Relaxed structures: Zr5Te4

In Zr5Te4, one Zr atom in 15 (12-fold site) was replaced by Sb or Au. All runs used one cell of 27 atoms, in which the atoms and the lattice relaxed.

Sb substituting for Zr (12-fold site) in Zr5Te4 (I4/m), 1 in 15, relaxed in r2SCAN:
{"group": "I4/m", "cell": {"a": 10.99, "c": 11.318}, "sites": [["Sb", "2a", 0, 0, 0], ["Te", "8h", 0.0611, 0.3135, 0], ["Te", "16i", 0.0581, 0.2715, 0.3257], ["Zr", "4e", 0, 0, 0.3083], ["Zr", "8h", 0.1242, 0.814, 0.5], ["Zr", "16i", 0.1284, 0.8056, 0.1462]]}

Sb substituting for Zr (12-fold site) in Zr5Te4 (I4/m), 1 in 15, relaxed in PBEsol:
{"group": "I4/m", "cell": {"a": 10.835, "c": 11.086}, "sites": [["Sb", "2a", 0, 0, 0], ["Te", "8h", 0.0584, 0.3148, 0], ["Te", "16i", 0.0548, 0.2756, 0.3261], ["Zr", "4e", 0, 0, 0.3114], ["Zr", "8h", 0.1265, 0.8142, 0.5], ["Zr", "16i", 0.1307, 0.8053, 0.1493]]}

Sb substituting for Zr (12-fold site) in Zr5Te4 (I4/m), 1 in 15, relaxed in HSE06:
{"group": "I4/m", "cell": {"a": 10.919, "c": 11.203}, "sites": [["Sb", "2a", 0, 0, 0], ["Te", "8h", 0.06, 0.3138, 0], ["Te", "16i", 0.0563, 0.2725, 0.3259], ["Zr", "4e", 0, 0, 0.3082], ["Zr", "8h", 0.1262, 0.8135, 0.5], ["Zr", "16i", 0.1299, 0.8047, 0.1474]]}

Au substituting for Zr (12-fold site) in Zr5Te4 (I4/m), 1 in 15, relaxed in r2SCAN:
{"group": "I4/m", "cell": {"a": 10.87, "c": 11.473}, "sites": [["Au", "2a", 0, 0, 0], ["Te", "8h", 0.0568, 0.302, 0], ["Te", "16i", 0.0572, 0.2753, 0.3287], ["Zr", "4e", 0, 0, 0.3246], ["Zr", "8h", 0.1278, 0.8113, 0.5], ["Zr", "16i", 0.1264, 0.8101, 0.1536]]}

Au substituting for Zr (12-fold site) in Zr5Te4 (I4/m), 1 in 15, relaxed in PBEsol:
{"group": "I4/m", "cell": {"a": 10.731, "c": 11.24}, "sites": [["Au", "2a", 0, 0, 0], ["Te", "8h", 0.055, 0.3051, 0], ["Te", "16i", 0.0548, 0.2784, 0.3286], ["Zr", "4e", 0, 0, 0.3247], ["Zr", "8h", 0.1291, 0.8117, 0.5], ["Zr", "16i", 0.1282, 0.8099, 0.1543]]}

Au substituting for Zr (12-fold site) in Zr5Te4 (I4/m), 1 in 15, relaxed in HSE06:
{"group": "I4/m", "cell": {"a": 10.802, "c": 11.375}, "sites": [["Au", "2a", 0, 0, 0], ["Te", "8h", 0.0554, 0.3009, 0], ["Te", "16i", 0.0553, 0.2764, 0.3293], ["Zr", "4e", 0, 0, 0.3259], ["Zr", "8h", 0.1297, 0.8106, 0.5], ["Zr", "16i", 0.1283, 0.8091, 0.1554]]}
